Relaxed structures: Fe14CoNi

Biaxial strain was applied to Fe14CoNi in the (001) plane. Positive strain is tensile. Indices refer to the conventional cell of the ordered crystal (Cmmm). On the cubic axes of the simpler crystal in which Co and Ni aren't told apart, (001) is of the type {110}. The atoms and the rest of the lattice relaxed, so that the only stress is the imposed one.

Fe14CoNi (Cmmm), spin-polarized, relaxed in PBEsol (VASP):
{"group": "Cmmm", "cell": {"a": 5.592, "b": 7.924, "c": 7.91}, "sites": [["Co", "2a", 0, 0, 0], ["Fe", "2b", 0, 0.5, 0], ["Fe", "2d", 0, 0, 0.5], ["Fe", "4e", 0.25, 0.25, 0], ["Fe", "4f", 0.25, 0.25, 0.5], ["Fe", "8n", 0, 0.251, 0.2508], ["Fe", "8o", 0.248, 0, 0.2486], ["Ni", "2c", 0, 0.5, 0.5]]}

Fe14CoNi (Cmmm), -1% biaxial strain in the (001) plane, spin-polarized, relaxed in PBEsol (VASP):
{"group": "Cmmm", "cell": {"a": 5.537, "b": 7.845, "c": 7.963}, "sites": [["Co", "2a", 0, 0, 0], ["Fe", "2b", 0, 0.5, 0], ["Fe", "2d", 0, 0, 0.5], ["Fe", "4e", 0.25, 0.25, 0], ["Fe", "4f", 0.25, 0.25, 0.5], ["Fe", "8n", 0, 0.2511, 0.2509], ["Fe", "8o", 0.2482, 0, 0.2486], ["Ni", "2c", 0, 0.5, 0.5]]}

Fe14CoNi (Cmmm), +1% biaxial strain in the (001) plane, spin-polarized, relaxed in PBEsol (VASP):
{"group": "Cmmm", "cell": {"a": 5.648, "b": 8.003, "c": 7.854}, "sites": [["Co", "2a", 0, 0, 0], ["Fe", "2b", 0, 0.5, 0], ["Fe", "2d", 0, 0, 0.5], ["Fe", "4e", 0.25, 0.25, 0], ["Fe", "4f", 0.25, 0.25, 0.5], ["Fe", "8n", 0, 0.2509, 0.2507], ["Fe", "8o", 0.2479, 0, 0.2486], ["Ni", "2c", 0, 0.5, 0.5]]}

Fe14CoNi (Cmmm), +2% biaxial strain in the (001) plane, spin-polarized, relaxed in PBEsol (VASP):
{"group": "Cmmm", "cell": {"a": 5.704, "b": 8.082, "c": 7.795}, "sites": [["Co", "2a", 0, 0, 0], ["Fe", "2b", 0, 0.5, 0], ["Fe", "2d", 0, 0, 0.5], ["Fe", "4e", 0.25, 0.25, 0], ["Fe", "4f", 0.25, 0.25, 0.5], ["Fe", "8n", 0, 0.2508, 0.2506], ["Fe", "8o", 0.2477, 0, 0.2486], ["Ni", "2c", 0, 0.5, 0.5]]}

Fe14CoNi (Cmmm), +2% biaxial strain in the (001) plane, other dimensions held, spin-polarized, relaxed in PBEsol (VASP):
{"group": "Cmmm", "cell": {"a": 5.704, "b": 8.082, "c": 7.91}, "sites": [["Co", "2a", 0, 0, 0], ["Fe", "2b", 0, 0.5, 0], ["Fe", "2d", 0, 0, 0.5], ["Fe", "4e", 0.25, 0.25, 0], ["Fe", "4f", 0.25, 0.25, 0.5], ["Fe", "8n", 0, 0.2507, 0.2506], ["Fe", "8o", 0.2477, 0, 0.2485], ["Ni", "2c", 0, 0.5, 0.5]]}
